Computed properties of AgSbTe (C2/c)

AgSbTe was modelled from AuSbTe (C2/c) by replacing Au by Ag.

Method
The geometry is from r2SCAN (our DFT code, 500 eV cutoff) under symmetry constraints. Single-point runs followed with the hybrid HSE06 (VASP).

Computing times, on virtual CPUs of a shared AMD EPYC server
Method | k-points | One run
r2SCAN (our DFT code) | 7×7×2 | 57 s on 2 CPUs
revTPSS (VASP) | 7×7×2 | not given
B3PW91 (VASP) | 4×4×1 | not given
HSE06 (VASP) | 4×4×1 | not given
One run is the wall time to compute the 12-atom cell from scratch, at fixed geometry with those k-points, plus any analysis of its bands, orbitals and charges, which differs between methods.

Spin-orbit coupling is left out of the properties listed below, though the crystal holds Sb and Te. For the thermal conductivity, force constants were fitted to randomly displaced supercells, with k-meshes of their own, for the phonons' Boltzmann equation with three-phonon, four-phonon and isotope scattering. The crystal is perfect, ordered and at its 0 K volume, and conduction and scattering by electrons are left out. With r2SCAN or PBEsol, half of about 90 measured crystals came within a fifth and nine in ten within a factor of 2, not counting the softest and most anharmonic, for which no value is given. Heat that tunnels between modes is added, by Wigner's formula. A learned potential lacks long-range dipole forces, and is typically 10 to 25% from DFT.

Structure
The crystal is monoclinic (C2/c). Its primitive cell in fractional coordinates:
a, b, c = 6.466, 6.466, 12.784 Å; α, β, γ = 102.16°, 102.16°, 42.89°
Sb 0.833 0.2204 0.4179
Sb 0.167 0.7796 0.5821
Sb 0.7796 0.167 0.0821
Sb 0.2204 0.833 0.9179
Te 0.053 0.3343 0.8548
Te 0.947 0.6657 0.1452
Te 0.6657 0.947 0.6452
Te 0.3343 0.053 0.3548
Ag 0.9229 0.3595 0.6341
Ag 0.0771 0.6405 0.3659
Ag 0.6405 0.0771 0.8659
Ag 0.3595 0.9229 0.1341

Properties
Method | Band gap (eV) | Formation energy (eV/atom) | Volume per atom (Å³) | Mean lattice thermal conductivity at 300 K (W/(m K))
r2SCAN | 0.46 | −0.040 | 29.53 | 1.20
HSE06 | 0.68 | n/a | n/a | n/a

In r2SCAN the valence edge is mainly Te p; the conduction edge is mainly Sb p. PBEsol in our DFT code disagrees on the band gap, giving 0.00 eV. The hybrid B3PW91 in the program VASP disagrees on the band gap, giving 1.09 eV.

Stability
At 0 K, r2SCAN finds no imaginary vibration at the zone centre.